Lu2ScAl9 (P-3m1)

Lu2ScAl9 was modelled from Lu2ScIn9 (P-3m1; itself made from LuIn3 by substitution) by replacing In by Al.

VASP relaxed the cell in PBE, with PBE PAW potentials (Al, Sc_sv, Lu), a 500 eV cutoff, Gaussian smearing of 0.1 eV. A copy was also relaxed with the machine-learned potential PET-MAD-S 1.6.

Computing times, on virtual CPUs of a shared server
Method | k-points | One run
PBE (VASP) | 6×6×4 | 3.6 min on 1 CPU
PET-MAD-S 1.6 | n/a | under 1 s on 1 CPU
One run is the wall time to compute the 12-atom cell from scratch, at fixed geometry with those k-points, plus any analysis of its bands, orbitals and charges, which differs between methods.

The density of states is a broadened average over interpolated bands, and can be 20% or more from the value at the Fermi level itself.

Property | Method and value
Formation energy (eV/atom) | PBE gives −0.420, PET-MAD-S 1.6 gives −0.447
Volume per atom (Å³) | PBE gives 18.03, PET-MAD-S 1.6 gives 17.98
Bulk modulus (GPa) | PET-MAD-S 1.6 gives 76
Density of states within 0.4 eV of E_F (states/eV per atom) | PBE gives 0.35

It has no band gap in PBE, and the states at the Fermi level are mainly Lu d, Al p and Sc d.

At 0 K, PET-MAD-S 1.6 finds no imaginary vibration in a supercell of 48 atoms.

The crystal is trigonal (P-3m1). Its primitive cell in fractional coordinates:
a, b, c = 5.869, 5.869, 7.254 Å; α, β, γ = 90°, 90°, 120°
Sc 0 0 0
Al 0.8343 0.6685 0.6707
Al 0.6685 0.8343 0.3293
Al 0.1657 0.8343 0.3293
Al 0.5 0 0
Al 0.3315 0.1657 0.6707
Al 0.8343 0.1657 0.6707
Al 0.1657 0.3315 0.3293
Al 0 0.5 0
Al 0.5 0.5 0
Lu 0.6667 0.3333 0.3357
Lu 0.3333 0.6667 0.6643